Relaxed structures: Ti2S2SeTe

In Ti2S2SeTe, every Ti atom was replaced by Zr, Nb, Hf or Re. Each began in the structure of Ti2S2SeTe, and the atoms and the lattice relaxed within its symmetry.

Zr2S2SeTe (Pm), relaxed in r2SCAN+rVV10:
{"group": "Pm", "cell": {"a": 6.363, "b": 3.689, "c": 7.025, "beta": 110.24}, "sites": [["S", "1b", 0.7412, 0.5, 0.7613], ["S", "1b", 0.9203, 0.5, 0.233], ["Se", "1a", 0.2472, 0, 0.7434], ["Te", "1a", 0.4297, 0, 0.2816], ["Zr", "1a", 0.6806, 0, 0.0091], ["Zr", "1b", 0.1483, 0.5, 0.9736]]}

Zr2S2SeTe (Pm), relaxed in rVV10:
{"group": "Pm", "cell": {"a": 6.424, "b": 3.725, "c": 6.991, "beta": 110.87}, "sites": [["S", "1b", 0.7379, 0.5, 0.7579], ["S", "1b", 0.9236, 0.5, 0.2397], ["Se", "1a", 0.2466, 0, 0.7358], ["Te", "1a", 0.4296, 0, 0.2862], ["Zr", "1a", 0.6844, 0, 0.0157], ["Zr", "1b", 0.1452, 0.5, 0.9666]]}

Nb2S2SeTe (Pm), relaxed in r2SCAN+rVV10:
{"group": "Pm", "cell": {"a": 5.997, "b": 3.454, "c": 6.821, "beta": 107.55}, "sites": [["Nb", "1a", 0.687, 0, 0.9944], ["Nb", "1b", 0.1409, 0.5, 0.9893], ["S", "1b", 0.7433, 0.5, 0.7528], ["S", "1b", 0.9125, 0.5, 0.2345], ["Se", "1a", 0.2515, 0, 0.7497], ["Te", "1a", 0.432, 0, 0.2813]]}

Nb2S2SeTe (Pm), relaxed in rVV10:
{"group": "Pm", "cell": {"a": 6.07, "b": 3.476, "c": 6.858, "beta": 108.02}, "sites": [["Nb", "1a", 0.6863, 0, 0.995], ["Nb", "1b", 0.1407, 0.5, 0.9881], ["S", "1b", 0.7415, 0.5, 0.7504], ["S", "1b", 0.9153, 0.5, 0.2368], ["Se", "1a", 0.2471, 0, 0.7441], ["Te", "1a", 0.4364, 0, 0.2875]]}

Hf2S2SeTe (Pm), relaxed in r2SCAN+rVV10:
{"group": "Pm", "cell": {"a": 6.294, "b": 3.649, "c": 7.052, "beta": 109.89}, "sites": [["Hf", "1a", 0.6788, 0, 0.0054], ["Hf", "1b", 0.15, 0.5, 0.9782], ["S", "1b", 0.7433, 0.5, 0.763], ["S", "1b", 0.9182, 0.5, 0.2287], ["Se", "1a", 0.2456, 0, 0.7468], ["Te", "1a", 0.4315, 0, 0.2799]]}

Hf2S2SeTe (Pm), relaxed in rVV10:
{"group": "Pm", "cell": {"a": 6.365, "b": 3.689, "c": 7.028, "beta": 110.78}, "sites": [["Hf", "1a", 0.6832, 0, 0.0133], ["Hf", "1b", 0.1466, 0.5, 0.9699], ["S", "1b", 0.7388, 0.5, 0.7597], ["S", "1b", 0.9229, 0.5, 0.2365], ["Se", "1a", 0.2439, 0, 0.738], ["Te", "1a", 0.432, 0, 0.2846]]}

Re2S2SeTe (Pm), unstable to distortion according to a learned potential, relaxed in rVV10:
{"group": "Pm", "cell": {"a": 6.066, "b": 3.216, "c": 6.744, "beta": 105.12}, "sites": [["Re", "1a", 0.7121, 0, 0.9944], ["Re", "1b", 0.1029, 0.5, 0.9921], ["S", "1b", 0.7474, 0.5, 0.7343], ["S", "1b", 0.9063, 0.5, 0.2547], ["Se", "1a", 0.2782, 0, 0.7718], ["Te", "1a", 0.4204, 0, 0.2547]]}

Nb2S2SeTe (Pm), held on the lattice of Ti2S2SeTe, relaxed in r2SCAN+rVV10:
{"group": "Pm", "cell": {"a": 6.051, "b": 3.386, "c": 6.933, "beta": 108.35}, "sites": [["Nb", "1a", 0.6856, 0, 0.9944], ["Nb", "1b", 0.1373, 0.5, 0.9882], ["S", "1b", 0.7409, 0.5, 0.754], ["S", "1b", 0.9166, 0.5, 0.2321], ["Se", "1a", 0.2472, 0, 0.7504], ["Te", "1a", 0.4397, 0, 0.2829]]}

Nb2S2SeTe (Pm), held on the lattice of Ti2S2SeTe, relaxed in rVV10:
{"group": "Pm", "cell": {"a": 6.129, "b": 3.407, "c": 6.935, "beta": 108.76}, "sites": [["Nb", "1a", 0.6848, 0, 0.9949], ["Nb", "1b", 0.1368, 0.5, 0.9867], ["S", "1b", 0.7394, 0.5, 0.7505], ["S", "1b", 0.9192, 0.5, 0.2356], ["Se", "1a", 0.2432, 0, 0.7435], ["Te", "1a", 0.4439, 0, 0.2908]]}
